Rb2Zn2OS2 (C2/m)

The starting structure is a calculated one from the Alexandria database (agm004544466).

Structure relaxed by r2SCAN in our DFT code. Also run on that structure: G0W0@PBE (VASP). Relaxed separately: PBEsol (our DFT code) and the machine-learned potential MACE-MPA-0.

Computing times, on virtual CPUs of a shared AMD EPYC server
Method | k-points | One run
r2SCAN (our DFT code) | 8×8×4 | 67 s on 1 CPU
PBEsol (our DFT code) | 8×8×4 | 37 s on 1 CPU
r2SCAN+D3(BJ) (our DFT code) | 8×8×4 | 71 s on 2 CPUs
HSE06 (VASP) | 5×5×3 | not given
DD-RSH-CAM (our DFT code) | 4×4×3 | 76 s on 1 CPU
G0W0@PBE (VASP) | 4×4×3 | not given
evGW0@r2SCAN (VASP) | 3×3×2 | not given
MACE-MPA-0 | n/a | under 1 s on 1 CPU
One run is the wall time to compute the 7-atom cell from scratch, at fixed geometry with those k-points, plus any analysis of its bands, orbitals and charges, which differs between methods. One run of DD-RSH-CAM (our DFT code) leaves out the run for its permittivity. Semilocal runs correct the energies, forces and stresses of HSE06 (VASP) for a coarse k-mesh, and a single run's time leaves them out.

The G0W0@PBE gap is rough, as its basis and k-mesh aren't fully converged. The formation energy's elemental references include the S8 molecule.

The crystal is monoclinic, C2/m (No. 12), with a = 12.033 Å, b = 3.921 Å, c = 7.642 Å, β = 121.2°. Its sites are O 2a (0, 0, 0); S 4i (0.2017, 0, 0.767); Zn 4i (0.1747, 0, 0.065); Rb 4i (0.5550, 0, 0.315). Zn has 1 O at 1.89 and 3 S at 2.39 to 2.47 Å.

At 0 K, r2SCAN finds no imaginary vibration at the zone centre.

Property | Method and value
Band gap (eV) | r2SCAN gives 2.89, G0W0@PBE gives 3.68, PBEsol gives 2.30
Formation energy (eV/atom) | r2SCAN gives −1.346, PBEsol gives −1.178, MACE-MPA-0 gives −1.172
Volume per atom (Å³) | r2SCAN gives 22.02, PBEsol gives 21.46, MACE-MPA-0 gives 22.99
Mean static permittivity | r2SCAN gives 8.9, PBEsol gives 9.6
Bulk modulus (GPa) | PBEsol gives 35, MACE-MPA-0 gives 27
Harmonic-mean electron mass (m_e) | r2SCAN gives 0.283, PBEsol gives 0.257
Harmonic-mean hole mass (m_e) | r2SCAN gives 0.89, PBEsol gives 0.78

In r2SCAN the gap is direct; the valence edge is mainly S p and O p. The self-consistent evGW0@r2SCAN in the program VASP gives a band gap of 4.17 eV. The hybrid DD-RSH-CAM in our DFT code disagrees on the band gap, giving 4.71 eV.